Relaxed structures: Al3GaP4

A uniaxial stress strained Al3GaP4 along [010]. Positive strain is tensile. Indices refer to the conventional cell of the ordered crystal (Cm). On the hexagonal axes of the simpler crystal in which Al and Ga aren't told apart, [010] is of the type <11-20>. The atoms and the rest of the lattice relaxed, so that the only stress is the imposed one.

Al3GaP4 (Cm), relaxed in PBEsol (VASP):
{"group": "Cm", "cell": {"a": 14.32, "b": 3.857, "c": 6.672, "beta": 117.75}, "sites": [["Al", "2a", 0.2494, 0, 0.583], ["Al", "2a", 0.2499, 0.5, 0.0829], ["Al", "2a", 0.4999, 0.5, 0.6668], ["Ga", "2a", 0.0003, 0.5, 0.1667], ["P", "2a", 0.187, 0.5, 0.3535], ["P", "2a", 0.1871, 0, 0.8542], ["P", "2a", 0.4369, 0, 0.7706], ["P", "2a", 0.4374, 0.5, 0.2701]]}

Al3GaP4 (Cm), +1.2% uniaxial strain along [010], relaxed in PBEsol (VASP):
{"group": "Cm", "cell": {"a": 14.285, "b": 3.903, "c": 6.645, "beta": 117.71}, "sites": [["Al", "2a", 0.0004, 0, 0.3337], ["Al", "2a", 0.2503, 0, 0.917], ["Al", "2a", 0.2508, 0.5, 0.4169], ["Ga", "2a", 0.4999, 0, 0.8339], ["P", "2a", 0.0624, 0, 0.7318], ["P", "2a", 0.0628, 0.5, 0.2315], ["P", "2a", 0.3127, 0.5, 0.1433], ["P", "2a", 0.3127, 0, 0.644]]}

Al3GaP4 (Cm), +2.4% uniaxial strain along [010], relaxed in PBEsol (VASP):
{"group": "Cm", "cell": {"a": 14.25, "b": 3.949, "c": 6.617, "beta": 117.66}, "sites": [["Al", "2a", 0.2489, 0, 0.5833], ["Al", "2a", 0.2495, 0.5, 0.0832], ["Al", "2a", 0.4994, 0.5, 0.6656], ["Ga", "2a", 0.4999, 0, 0.1654], ["P", "2a", 0.1876, 0, 0.8594], ["P", "2a", 0.1876, 0.5, 0.3586], ["P", "2a", 0.4374, 0, 0.7663], ["P", "2a", 0.4378, 0.5, 0.2662]]}

Al3GaP4 (Cm), +3.6% uniaxial strain along [010], relaxed in PBEsol (VASP):
{"group": "Cm", "cell": {"a": 14.213, "b": 3.996, "c": 6.588, "beta": 117.61}, "sites": [["Al", "2a", 0.2487, 0, 0.9138], ["Al", "2a", 0.2493, 0.5, 0.415], ["Al", "2a", 0.4992, 0.5, 0.3335], ["Ga", "2a", 0.4997, 0, 0.8348], ["P", "2a", 0.1878, 0, 0.5135], ["P", "2a", 0.1878, 0.5, 0.0144], ["P", "2a", 0.4376, 0, 0.1111], ["P", "2a", 0.438, 0.5, 0.6118]]}

Al3GaP4 (Cm), +3.6% uniaxial strain along [010], other dimensions held, relaxed in PBEsol (VASP):
{"group": "Cm", "cell": {"a": 14.32, "b": 3.996, "c": 6.673, "beta": 117.75}, "sites": [["Al", "2a", 0.2488, 0, 0.5832], ["Al", "2a", 0.2492, 0.5, 0.0829], ["Al", "2a", 0.4992, 0.5, 0.6653], ["Ga", "2a", 0.4997, 0, 0.1652], ["P", "2a", 0.1878, 0, 0.8597], ["P", "2a", 0.1879, 0.5, 0.3591], ["P", "2a", 0.4376, 0, 0.7663], ["P", "2a", 0.4379, 0.5, 0.2662]]}
